Relaxed structures: HfTi3C2

One point defect at a time was put into HfTi3C2: Hf-on-Ti antisite (3-fold site); Ti-on-Hf antisite; H interstitial. The perfect cell has 48 atoms. Its lattice was held, and the atoms relaxed.

HfTi3C2 (P63/mmc), relaxed in r2SCAN:
{"group": "P6_3/mmc", "cell": {"a": 3.073, "c": 20.024}, "sites": [["C", "4f", "1/3", "2/3", 0.5644], ["Hf", "2b", 0, 0, 0.25], ["Ti", "2a", 0, 0, 0], ["Ti", "4f", "1/3", "2/3", 0.1193]]}

HfTi3C2 (P63/mmc), relaxed in PBEsol:
{"group": "P6_3/mmc", "cell": {"a": 3.048, "c": 19.822}, "sites": [["C", "4f", "1/3", "2/3", 0.0645], ["Hf", "2b", 0, 0, 0.25], ["Ti", "2a", 0, 0, 0], ["Ti", "4f", "1/3", "2/3", 0.6197]]}

A neutral Hf-on-Ti antisite (3-fold site) in HfTi3C2 (P63/mmc), 48-atom cell, relaxed in r2SCAN:
{"group": "P3m1", "cell": {"a": 6.146, "c": 20.024}, "sites": [["C", "1a", 0, 0, 0.5654], ["C", "1a", 0, 0, 0.9349], ["C", "1b", "1/3", "2/3", 0.0634], ["C", "1b", "1/3", "2/3", 0.4366], ["C", "3d", 0.0001, 0.5, 0.935], ["C", "3d", 0.0004, 0.5002, 0.5658], ["C", "3d", 0.3338, 0.1669, 0.0635], ["C", "3d", 0.3379, 0.1689, 0.4377], ["Hf", "1a", 0, 0, 0.3752], ["Hf", "1c", "2/3", "1/3", 0.2523], ["Hf", "1c", "2/3", "1/3", 0.7504], ["Hf", "3d", 0.1667, 0.3333, 0.7502], ["Hf", "3d", 0.1678, 0.3356, 0.2473], ["Ti", "1a", 0, 0, 0.1174], ["Ti", "1b", "1/3", "2/3", 0.6204], ["Ti", "1b", "1/3", "2/3", 0.88], ["Ti", "1c", "2/3", "1/3", 0.5016], ["Ti", "1c", "2/3", "1/3", 0.9994], ["Ti", "3d", 0.0006, 0.5003, 0.1185], ["Ti", "3d", 0.1668, 0.3335, 0.5012], ["Ti", "3d", 0.1668, 0.3337, 0.9991], ["Ti", "3d", 0.3331, 0.1665, 0.6205], ["Ti", "3d", 0.3335, 0.1667, 0.8801], ["Ti", "3d", 0.5006, 0.0011, 0.382]]}

A neutral Hf-on-Ti antisite (3-fold site) in HfTi3C2 (P63/mmc), 48-atom cell, relaxed in PBEsol:
{"group": "P3m1", "cell": {"a": 6.095, "c": 19.822}, "sites": [["C", "1b", "1/3", "2/3", 0.5656], ["C", "1b", "1/3", "2/3", 0.9348], ["C", "1c", "2/3", "1/3", 0.0635], ["C", "1c", "2/3", "1/3", 0.4366], ["C", "3d", 0.1643, 0.3287, 0.4377], ["C", "3d", 0.1665, 0.333, 0.0635], ["C", "3d", 0.3334, 0.1667, 0.9348], ["C", "3d", 0.3337, 0.1668, 0.566], ["Hf", "1a", 0, 0, 0.2523], ["Hf", "1a", 0, 0, 0.7504], ["Hf", "1b", "1/3", "2/3", 0.3748], ["Hf", "3d", 0.5, 0.0001, 0.7502], ["Hf", "3d", 0.5012, 0.0025, 0.2472], ["Ti", "1a", 0, 0, 0.5017], ["Ti", "1a", 0, 0, 0.9993], ["Ti", "1b", "1/3", "2/3", 0.1177], ["Ti", "1c", "2/3", "1/3", 0.6209], ["Ti", "1c", "2/3", "1/3", 0.8796], ["Ti", "3d", 0.1666, 0.3332, 0.8797], ["Ti", "3d", 0.1668, 0.3336, 0.621], ["Ti", "3d", 0.3323, 0.1662, 0.3817], ["Ti", "3d", 0.3338, 0.1669, 0.1188], ["Ti", "3d", 0.5001, 0.0002, 0.5013], ["Ti", "3d", 0.5002, 0.0003, 0.999]]}

A neutral Ti-on-Hf antisite in HfTi3C2 (P63/mmc), 48-atom cell, relaxed in r2SCAN:
{"group": "P-6m2", "cell": {"a": 6.146, "c": 20.024}, "sites": [["C", "2g", 0, 0, 0.3158], ["C", "2h", "1/3", "2/3", 0.1865], ["C", "6n", 0.3333, 0.1666, 0.1865], ["C", "6n", 0.5002, 0.0004, 0.3155], ["Hf", "1e", "2/3", "1/3", 0], ["Hf", "3j", 0.1667, 0.3334, 0], ["Hf", "3k", 0.1678, 0.3356, 0.5], ["Ti", "1f", "2/3", "1/3", 0.5], ["Ti", "2g", 0, 0, 0.1315], ["Ti", "2h", "1/3", "2/3", 0.3702], ["Ti", "2i", "2/3", "1/3", 0.2512], ["Ti", "6n", 0, 0.5, 0.1316], ["Ti", "6n", 0.1665, 0.333, 0.2511], ["Ti", "6n", 0.3341, 0.167, 0.3709]]}

A neutral Ti-on-Hf antisite in HfTi3C2 (P63/mmc), 48-atom cell, relaxed in PBEsol:
{"group": "P-6m2", "cell": {"a": 6.095, "c": 19.822}, "sites": [["C", "2h", "1/3", "2/3", 0.316], ["C", "2i", "2/3", "1/3", 0.1865], ["C", "6n", 0.1667, 0.3334, 0.1865], ["C", "6n", 0.333, 0.1665, 0.3156], ["Hf", "1a", 0, 0, 0], ["Hf", "3j", 0.5001, 0.0001, 0], ["Hf", "3k", 0.501, 0.0021, 0.5], ["Ti", "1b", 0, 0, 0.5], ["Ti", "2g", 0, 0, 0.2512], ["Ti", "2h", "1/3", "2/3", 0.1313], ["Ti", "2i", "2/3", "1/3", 0.3706], ["Ti", "6n", 0.0003, 0.5002, 0.2512], ["Ti", "6n", 0.1663, 0.3325, 0.3713], ["Ti", "6n", 0.3334, 0.1667, 0.1313]]}

A neutral H interstitial in HfTi3C2 (P63/mmc), 48-atom cell, relaxed in r2SCAN:
{"group": "P3m1", "cell": {"a": 6.146, "c": 20.024}, "sites": [["C", "1a", 0, 0, 0.5621], ["C", "1a", 0, 0, 0.9346], ["C", "1b", "1/3", "2/3", 0.063], ["C", "1b", "1/3", "2/3", 0.4332], ["C", "3d", 0.3333, 0.1666, 0.4333], ["C", "3d", 0.3333, 0.1666, 0.0629], ["C", "3d", 0.5001, 0.0002, 0.9341], ["C", "3d", 0.5003, 0.0007, 0.562], ["H", "1b", "1/3", "2/3", 0.7082], ["Hf", "1c", "2/3", "1/3", 0.2481], ["Hf", "1c", "2/3", "1/3", 0.7492], ["Hf", "3d", 0.1657, 0.3315, 0.7498], ["Hf", "3d", 0.1666, 0.3333, 0.2481], ["Ti", "1a", 0, 0, 0.1178], ["Ti", "1a", 0, 0, 0.3782], ["Ti", "1b", "1/3", "2/3", 0.6149], ["Ti", "1b", "1/3", "2/3", 0.8795], ["Ti", "1c", "2/3", "1/3", 0.4976], ["Ti", "1c", "2/3", "1/3", 0.9982], ["Ti", "3d", 0.1664, 0.3328, 0.4974], ["Ti", "3d", 0.1666, 0.3332, 0.9985], ["Ti", "3d", 0.3317, 0.1658, 0.879], ["Ti", "3d", 0.3329, 0.1665, 0.6171], ["Ti", "3d", 0.5, 0, 0.3783], ["Ti", "3d", 0.5001, 0.0001, 0.1177]]}

A neutral H interstitial in HfTi3C2 (P63/mmc), 48-atom cell, relaxed in PBEsol:
{"group": "P3m1", "cell": {"a": 6.095, "c": 19.822}, "sites": [["C", "1a", 0, 0, 0.562], ["C", "1a", 0, 0, 0.9347], ["C", "1b", "1/3", "2/3", 0.0631], ["C", "1b", "1/3", "2/3", 0.433], ["C", "3d", 0.3333, 0.1666, 0.4331], ["C", "3d", 0.3333, 0.1667, 0.0631], ["C", "3d", 0.5001, 0.0002, 0.9341], ["C", "3d", 0.5005, 0.001, 0.562], ["H", "1b", "1/3", "2/3", 0.7081], ["Hf", "1c", "2/3", "1/3", 0.248], ["Hf", "1c", "2/3", "1/3", 0.7491], ["Hf", "3d", 0.1652, 0.3304, 0.75], ["Hf", "3d", 0.1666, 0.3332, 0.2481], ["Ti", "1a", 0, 0, 0.1182], ["Ti", "1a", 0, 0, 0.3778], ["Ti", "1b", "1/3", "2/3", 0.6149], ["Ti", "1b", "1/3", "2/3", 0.8792], ["Ti", "1c", "2/3", "1/3", 0.4976], ["Ti", "1c", "2/3", "1/3", 0.9984], ["Ti", "3d", 0.1664, 0.3328, 0.4973], ["Ti", "3d", 0.1667, 0.3333, 0.9986], ["Ti", "3d", 0.3316, 0.1658, 0.8788], ["Ti", "3d", 0.3326, 0.1663, 0.6173], ["Ti", "3d", 0.5, 0, 0.3779], ["Ti", "3d", 0.5001, 0.0002, 0.1182]]}
